Relaxed structures: ZrTa3C4

In ZrTa3C4, one Zr atom in 4 was replaced by Sc, Ti or Hf. All runs used one cell of 32 atoms, in which the atoms and the lattice relaxed.

Sc substituting for Zr in ZrTa3C4 (Pmmm), 1 in 4, relaxed in r2SCAN:
{"group": "Fmmm", "cell": {"a": 9.009, "b": 12.742, "c": 12.791}, "sites": [["C", "8d", 0.25, 0, 0.25], ["C", "8e", 0.25, 0.25, 0], ["C", "8f", 0.25, 0.25, 0.25], ["C", "8g", 0.2484, 0, 0.5], ["C", "16m", 0, 0.1245, 0.371], ["C", "16m", 0, 0.1251, 0.1293], ["Sc", "4b", 0, 0, 0.5], ["Ta", "8c", 0, 0.25, 0.25], ["Ta", "8i", 0, 0, 0.2503], ["Ta", "32p", 0.2488, 0.1242, 0.3733], ["Zr", "4a", 0, 0, 0], ["Zr", "8h", 0, 0.2495, 0.5]]}

Sc substituting for Zr in ZrTa3C4 (Pmmm), 1 in 4, relaxed in PBEsol:
{"group": "Fmmm", "cell": {"a": 8.957, "b": 12.664, "c": 12.713}, "sites": [["C", "8d", 0.25, 0, 0.25], ["C", "8e", 0.25, 0.25, 0], ["C", "8f", 0.25, 0.25, 0.25], ["C", "8g", 0.2482, 0, 0.5], ["C", "16m", 0, 0.1244, 0.3713], ["C", "16m", 0, 0.1251, 0.1291], ["Sc", "4b", 0, 0, 0.5], ["Ta", "8c", 0, 0.25, 0.25], ["Ta", "8i", 0, 0, 0.2503], ["Ta", "32p", 0.249, 0.1243, 0.3737], ["Zr", "4a", 0, 0, 0], ["Zr", "8h", 0, 0.2495, 0.5]]}

Sc substituting for Zr in ZrTa3C4 (Pmmm), 1 in 4, relaxed in r2SCAN+SOC:
{"group": "Fmmm", "cell": {"a": 9.007, "b": 12.737, "c": 12.786}, "sites": [["C", "8d", 0.25, 0, 0.25], ["C", "8e", 0.25, 0.25, 0], ["C", "8f", 0.25, 0.25, 0.25], ["C", "8g", 0.2484, 0, 0.5], ["C", "16m", 0, 0.1245, 0.371], ["C", "16m", 0, 0.1251, 0.1293], ["Sc", "4b", 0, 0, 0.5], ["Ta", "8c", 0, 0.25, 0.25], ["Ta", "8i", 0, 0, 0.2503], ["Ta", "32p", 0.2488, 0.1242, 0.3733], ["Zr", "4a", 0, 0, 0], ["Zr", "8h", 0, 0.2495, 0.5]]}

Ti substituting for Zr in ZrTa3C4 (Pmmm), 1 in 4, relaxed in r2SCAN:
{"group": "Fmmm", "cell": {"a": 8.985, "b": 12.714, "c": 12.74}, "sites": [["C", "8d", 0.25, 0, 0.25], ["C", "8e", 0.25, 0.25, 0], ["C", "8f", 0.25, 0.25, 0.25], ["C", "8g", 0.2439, 0, 0.5], ["C", "16m", 0, 0.1226, 0.3733], ["C", "16m", 0, 0.1251, 0.1295], ["Ta", "8c", 0, 0.25, 0.25], ["Ta", "8i", 0, 0, 0.2512], ["Ta", "32p", 0.2478, 0.1235, 0.374], ["Ti", "4b", 0, 0, 0.5], ["Zr", "4a", 0, 0, 0], ["Zr", "8h", 0, 0.2489, 0.5]]}

Ti substituting for Zr in ZrTa3C4 (Pmmm), 1 in 4, relaxed in PBEsol:
{"group": "Fmmm", "cell": {"a": 8.934, "b": 12.639, "c": 12.663}, "sites": [["C", "8d", 0.25, 0, 0.25], ["C", "8e", 0.25, 0.25, 0], ["C", "8f", 0.25, 0.25, 0.25], ["C", "8g", 0.2438, 0, 0.5], ["C", "16m", 0, 0.1225, 0.3736], ["C", "16m", 0, 0.125, 0.1293], ["Ta", "8c", 0, 0.25, 0.25], ["Ta", "8i", 0, 0, 0.2512], ["Ta", "32p", 0.2482, 0.1238, 0.3743], ["Ti", "4b", 0, 0, 0.5], ["Zr", "4a", 0, 0, 0], ["Zr", "8h", 0, 0.2489, 0.5]]}

Ti substituting for Zr in ZrTa3C4 (Pmmm), 1 in 4, relaxed in r2SCAN+SOC:
{"group": "Fmmm", "cell": {"a": 8.983, "b": 12.709, "c": 12.736}, "sites": [["C", "8d", 0.25, 0, 0.25], ["C", "8e", 0.25, 0.25, 0], ["C", "8f", 0.25, 0.25, 0.25], ["C", "8g", 0.2438, 0, 0.5], ["C", "16m", 0, 0.1226, 0.3733], ["C", "16m", 0, 0.125, 0.1295], ["Ta", "8c", 0, 0.25, 0.25], ["Ta", "8i", 0, 0, 0.2511], ["Ta", "32p", 0.2478, 0.1236, 0.374], ["Ti", "4b", 0, 0, 0.5], ["Zr", "4a", 0, 0, 0], ["Zr", "8h", 0, 0.2489, 0.5]]}

Hf substituting for Zr in ZrTa3C4 (Pmmm), 1 in 4, relaxed in r2SCAN:
{"group": "Fmmm", "cell": {"a": 9.024, "b": 12.75, "c": 12.791}, "sites": [["C", "8d", 0.25, 0, 0.25], ["C", "8e", 0.25, 0.25, 0], ["C", "8f", 0.25, 0.25, 0.25], ["C", "8g", 0.2484, 0, 0.5], ["C", "16m", 0, 0.1242, 0.3715], ["C", "16m", 0, 0.125, 0.1294], ["Hf", "4b", 0, 0, 0.5], ["Ta", "8c", 0, 0.25, 0.25], ["Ta", "8i", 0, 0, 0.25], ["Ta", "32p", 0.2499, 0.1251, 0.3725], ["Zr", "4a", 0, 0, 0], ["Zr", "8h", 0, 0.25, 0.5]]}

Hf substituting for Zr in ZrTa3C4 (Pmmm), 1 in 4, relaxed in PBEsol:
{"group": "Fmmm", "cell": {"a": 8.971, "b": 12.676, "c": 12.715}, "sites": [["C", "8d", 0.25, 0, 0.25], ["C", "8e", 0.25, 0.25, 0], ["C", "8f", 0.25, 0.25, 0.25], ["C", "8g", 0.2486, 0, 0.5], ["C", "16m", 0, 0.1243, 0.3716], ["C", "16m", 0, 0.125, 0.1292], ["Hf", "4b", 0, 0, 0.5], ["Ta", "8c", 0, 0.25, 0.25], ["Ta", "8i", 0, 0, 0.25], ["Ta", "32p", 0.2499, 0.125, 0.373], ["Zr", "4a", 0, 0, 0], ["Zr", "8h", 0, 0.25, 0.5]]}

Hf substituting for Zr in ZrTa3C4 (Pmmm), 1 in 4, relaxed in r2SCAN+SOC:
{"group": "Fmmm", "cell": {"a": 9.021, "b": 12.745, "c": 12.786}, "sites": [["C", "8d", 0.25, 0, 0.25], ["C", "8e", 0.25, 0.25, 0], ["C", "8f", 0.25, 0.25, 0.25], ["C", "8g", 0.2483, 0, 0.5], ["C", "16m", 0, 0.1241, 0.3715], ["C", "16m", 0, 0.125, 0.1294], ["Hf", "4b", 0, 0, 0.5], ["Ta", "8c", 0, 0.25, 0.25], ["Ta", "8i", 0, 0, 0.25], ["Ta", "32p", 0.2499, 0.1251, 0.3725], ["Zr", "4a", 0, 0, 0], ["Zr", "8h", 0, 0.25, 0.5]]}
